Hexagonal Ba3FeV2O9 from first principles

The starting structure is that of BaFeO3 (P63/mmc), with the Fe on one of its sites replaced by V.

Method
VASP relaxed the atoms and the lattice in PBE+U, with PBE PAW potentials (O, V_pv, Fe_pv, Ba_sv_GW), a 520 eV cutoff, Gaussian smearing of 0.05 eV, U = 3.25 eV on V d, U = 5.3 eV on Fe d and 5×5×2 k-points along the computed cell's own vectors. r2SCAN was run once at that geometry, with no U, from the same starting spins. The spins are collinear and spin–orbit coupling is left out, so no moment has an orbital part. An atom's moment is the part within a sphere round it, so the atoms' moments needn't add up to the cell's. In a test, such moments on V to Ni lay typically 0.2 to 0.4 μB from measured ordered moments. In a test, a search of spin orders like the one below ended with antiparallel spins for three in four known antiferromagnets, and with parallel ones for seven in eight ferromagnets.

Computing times, on virtual CPUs of a shared Intel Xeon server
Method | k-points | Work | Runs | Total CPU time
PBE+U (VASP) | 5×5×2 | 1 cell of 30 atoms, relaxed | 3 | 3.1 h
r2SCAN (VASP) | 5×5×2 | 1 cell of 30 atoms, fixed geometry | 1 | 1.7 h
A total includes any relaxation, mostly from another method's geometry, and further runs for band edges, spin states, other properties or references, whose cells and meshes can differ.

The PBE+U formation energy is against the pure elements, each relaxed by the same method but with no U on V or Fe. It includes the fitted corrections of Wang et al. (2021) that the Materials Project uses: −0.687 eV for each O, −1.700 eV for each V and −2.256 eV for each Fe. In a test on known compounds, such values lay typically 0.05 eV per atom from measured enthalpies, and over 0.18 in one case of ten. It doesn't show whether the crystal is stable against other compounds.

Results
Property | Method and value
Net spin moment of the 30-atom cell | PBE+U gives 8.00 μB, r2SCAN gives 8.00 μB
Formation energy | PBE+U gives −2.757 eV/atom
Volume | PBE+U gives 13.61 Å³ per atom

In PBE+U the state given has parallel spins, and a gap at the computed k-points. Its spins started with sizes of 3 μB on V and 5 μB on Fe. The crystal was first relaxed from a start with parallel spins, and one other pattern of signs was then tried at that geometry. The first state is the one given. The other had antiparallel spins that cancel, and lay within 1 meV per atom of Fe of it, above or below. So small a difference leaves the true order open. The relaxation kept the symmetry of the atoms and their starting spins. Any distortions of under 0.02 Å were then averaged out.

Structure
The crystal is hexagonal, P63/mmc (No. 194), with a = 5.812 Å, c = 13.956 Å. These and the sites are of the conventional cell, and the computed one has 30 atoms.

Element | Site | Position | Spin moment in PBE+U (μB) | Spin moment in r2SCAN (μB)
O | 6h | 0.5199, 0.0397, 1/4 | 0.00 | 0.02
O | 12k | 0.3528, 0.1764, 0.0860 | 0.01 | 0.07
V | 4f | 2/3, 1/3, 0.1507 | 0.05 | −0.18
Fe | 2a | 0, 0, 0 | 3.74 | 3.83
Ba | 2b | 0, 0, 1/4 | 0.00 | 0.00
Ba | 4f | 1/3, 2/3, 0.0985 | 0.00 | 0.00